Relaxed structures: ZrGeO4

Biaxial strain was applied to ZrGeO4 in the (001) plane. Positive strain is tensile. The atoms and the rest of the lattice relaxed, so that the only stress is the imposed one.

ZrGeO4 (I41/a), +1.5% biaxial strain in the (001) plane, relaxed in r2SCAN:
{"group": "I4_1/a", "origin": 2, "cell": {"a": 4.946, "c": 10.46}, "sites": [["Ge", "4b", 0, 0.25, 0.625], ["O", "16f", 0.1694, 0.4829, 0.2935], ["Zr", "4a", 0, 0.25, 0.125]]}

ZrGeO4 (I41/a), +3% biaxial strain in the (001) plane, relaxed in r2SCAN:
{"group": "I4_1/a", "origin": 2, "cell": {"a": 5.019, "c": 10.333}, "sites": [["Ge", "4b", 0, 0.25, 0.625], ["O", "16f", 0.1659, 0.4822, 0.2934], ["Zr", "4a", 0, 0.25, 0.125]]}

ZrGeO4 (I41/a), +3% biaxial strain in the (001) plane, relaxed in PBEsol:
{"group": "I4_1/a", "origin": 2, "cell": {"a": 5.013, "c": 10.285}, "sites": [["Ge", "4b", 0, 0.25, 0.625], ["O", "16f", 0.1686, 0.4814, 0.2924], ["Zr", "4a", 0, 0.25, 0.125]]}

ZrGeO4 (I41/a), +4.5% biaxial strain in the (001) plane, relaxed in r2SCAN:
{"group": "I4_1/a", "origin": 2, "cell": {"a": 5.092, "c": 10.209}, "sites": [["Ge", "4b", 0, 0.25, 0.625], ["O", "16f", 0.1612, 0.4816, 0.293], ["Zr", "4a", 0, 0.25, 0.125]]}

ZrGeO4 (I41/a), +4.5% biaxial strain in the (001) plane, relaxed in PBEsol:
{"group": "I4_1/a", "origin": 2, "cell": {"a": 5.086, "c": 10.166}, "sites": [["Ge", "4a", 0, 0.25, 0.125], ["O", "16f", 0.1644, 0.4807, 0.7922], ["Zr", "4b", 0, 0.25, 0.625]]}

ZrGeO4 (I41/a), +4.5% biaxial strain in the (001) plane, other dimensions held, relaxed in r2SCAN:
{"group": "I4_1/a", "origin": 2, "cell": {"a": 5.092, "c": 10.594}, "sites": [["Ge", "4b", 0, 0.25, 0.625], ["O", "16f", 0.1653, 0.4814, 0.2955], ["Zr", "4a", 0, 0.25, 0.125]]}

ZrGeO4 (I41/a), +4.5% biaxial strain in the (001) plane, other dimensions held, relaxed in PBEsol:
{"group": "I4_1/a", "origin": 2, "cell": {"a": 5.086, "c": 10.537}, "sites": [["Ge", "4a", 0, 0.25, 0.125], ["O", "16f", 0.1677, 0.4803, 0.7945], ["Zr", "4b", 0, 0.25, 0.625]]}
